Crystal record: Ca6Pd2Ge (P-62m)

The starting structure is a calculated one from the Open Quantum Materials Database.

Structure relaxed by r2SCAN in our DFT code. Also run on that structure: the hybrid HSE06 (our DFT code). Relaxed separately: PBEsol (our DFT code) and the machine-learned potential MACE-MPA-0.

Computing times, on virtual CPUs of a shared AMD EPYC server
Method | k-points | One run
r2SCAN (our DFT code) | 5×5×7 | 58 s on 1 CPU
r2SCAN (VASP) | 5×5×7 | not given
PBEsol (our DFT code) | 5×5×7 | 45 s on 1 CPU
r2SCAN+SOC (our DFT code) | 5×5×7 | 90 s on 2 CPUs
HSE06 (our DFT code) | 5×5×7 | 57 s on 8 CPUs
MACE-MPA-0 | n/a | under 1 s on 1 CPU
One run is the wall time to compute the 9-atom cell from scratch, at fixed geometry with those k-points, plus any analysis of its bands, orbitals and charges, which differs between methods.

HSE06 tends to make a metal's bands too wide and its moments too large, so a GGA is often nearer to measurement. The density of states is a broadened average over interpolated bands, and can be 20% or more from the value at the Fermi level itself.

The crystal is hexagonal, P-62m (No. 189), with a = 7.829 Å, c = 4.676 Å. Its sites are Ca 3f (0, 0.7403, 0), 3g (0, 0.4093, 1/2); Ge 1b (0, 0, 1/2); Pd 2c (1/3, 2/3, 0).

At 0 K, PBEsol finds no imaginary vibration at the zone centre.

Formation energy (eV/atom): r2SCAN gives −0.527, PBEsol gives −0.489, MACE-MPA-0 gives −0.529
Volume per atom (Å³): r2SCAN gives 27.58, PBEsol gives 26.70, MACE-MPA-0 gives 27.77
Bulk modulus (GPa): PBEsol gives 41, MACE-MPA-0 gives 35
Density of states at E_F (states/eV per atom): r2SCAN gives 0.59, HSE06 gives 0.47, PBEsol gives 0.67
Shear modulus (GPa): PBEsol gives 16, MACE-MPA-0 gives 16
Debye temperature from elasticity (K): PBEsol gives 234, MACE-MPA-0 gives 234
Highest phonon at Γ (cm⁻¹): PBEsol gives 233, MACE-MPA-0 gives 209

It has no band gap in r2SCAN. It has none in HSE06 either.